Relaxed structures: SnS2

Shear strain was applied to SnS2 between [001] and [110]. The strain is the decrease of the right angle between them, in hundredths of a radian. Only the atoms relaxed in the strained cells.

SnS2 (I-42d), +1.2% shear strain between [001] and [110], relaxed in LDA:
{"group": "Cc", "cell": {"a": 7.604, "b": 7.604, "c": 6.422, "beta": 125.61}, "sites": [["S", "4a", 0.237, 0.3599, 0.7534], ["S", "4a", 0.2628, 0.1108, 0.2467], ["Sn", "4a", 0.3752, 0.3741, 0.4999]]}

SnS2 (I-42d), +2.4% shear strain between [001] and [110], relaxed in LDA:
{"group": "Cc", "cell": {"a": 7.604, "b": 7.604, "c": 6.385, "beta": 125.16}, "sites": [["S", "4a", 0.2386, 0.3595, 0.7566], ["S", "4a", 0.2611, 0.1112, 0.2436], ["Sn", "4a", 0.3753, 0.3732, 0.4998]]}

SnS2 (I-42d), +3.6% shear strain between [001] and [110], relaxed in LDA:
{"group": "Cc", "cell": {"a": 7.605, "b": 7.604, "c": 6.348, "beta": 124.71}, "sites": [["S", "4a", 0.2402, 0.3591, 0.7599], ["S", "4a", 0.2593, 0.1114, 0.2405], ["Sn", "4a", 0.3755, 0.3722, 0.4996]]}
